Crystal record: KV4Co3O12 (R-3)

The starting structure is that of NaV4Mn3O12 (R-3), with Mn replaced by Co, and Na replaced by K.

Method
VASP relaxed the atoms and the lattice in PBE+U, with PBE PAW potentials (O, K_sv, V_pv, Co), a 520 eV cutoff, Gaussian smearing of 0.05 eV, U = 3.25 eV on V d, U = 3.32 eV on Co d and 4×4×4 k-points along the computed cell's own vectors. r2SCAN was run once at that geometry, with no U, from the same starting spins. The spins are collinear and spin–orbit coupling is left out, so no moment has an orbital part. An atom's moment is the part within a sphere round it, so the atoms' moments needn't add up to the cell's. In a test, such moments on V to Ni lay typically 0.2 to 0.4 μB from measured ordered moments. In a test, a search of spin orders like the one below ended with antiparallel spins for three in four known antiferromagnets, and with parallel ones for seven in eight ferromagnets.

Computing times, on virtual CPUs of a shared server
Method | k-points | Work | Runs | Total CPU time
PBE+U (VASP) | 4×4×4 | 1 cell of 20 atoms, relaxed | 14 | 15 h
r2SCAN (VASP) | 4×4×4 | 1 cell of 20 atoms, fixed geometry | 1 | 45 min
A total includes any relaxation, mostly from another method's geometry, and further runs for band edges, spin states, other properties or references, whose cells and meshes can differ.

The PBE+U formation energy is against the pure elements, each relaxed by the same method but with no U on V or Co. It includes the fitted corrections of Wang et al. (2021) that the Materials Project uses: −0.687 eV for each O, −1.700 eV for each V and −1.638 eV for each Co. In a test on known compounds, such values lay typically 0.05 eV per atom from measured enthalpies, and over 0.18 in one case of ten. It doesn't show whether the crystal is stable against other compounds.

Results
Property | Method and value
Net spin moment of the 20-atom cell | PBE+U gives 12.00 μB, r2SCAN gives 12.00 μB
Formation energy | PBE+U gives −2.025 eV/atom
Volume | PBE+U gives 10.38 Å³ per atom

In PBE+U the state given has parallel spins, and a gap at the computed k-points. Its spins started with sizes of 3 μB on V and 4 μB on Co. The crystal was first relaxed from a start with parallel spins, and two other patterns of signs were then tried at that geometry. The first state is the one given. The nearest other had antiparallel spins that don't cancel, with a net moment of 4.00 μB for this cell, and lay 16 meV per atom of Co or V above it. An order that wasn't tried may lie lower. The relaxation kept the symmetry of the atoms and their starting spins. Any distortions of under 0.02 Å were then averaged out.

Structure
The crystal is trigonal, R-3 (No. 148, hexagonal axes), with a = 10.483 Å, c = 6.543 Å. These and the sites are of the conventional cell, and the computed one has 20 atoms.

Element | Site | Position | Spin moment in PBE+U (μB) | Spin moment in r2SCAN (μB)
O | 18f | 0.1611, 0.0226, 0.3353 | 0.01 | 0.02
O | 18f | 0.2329, 0.2658, 0.0818 | −0.02 | −0.02
K | 3a | 0, 0, 0 | 0.00 | 0.00
V | 3b | 0, 0, 1/2 | 0.36 | 0.55
V | 9d | 0, 1/2, 1/2 | 1.13 | 1.12
Co | 9e | 0, 1/2, 0 | 2.67 | 2.55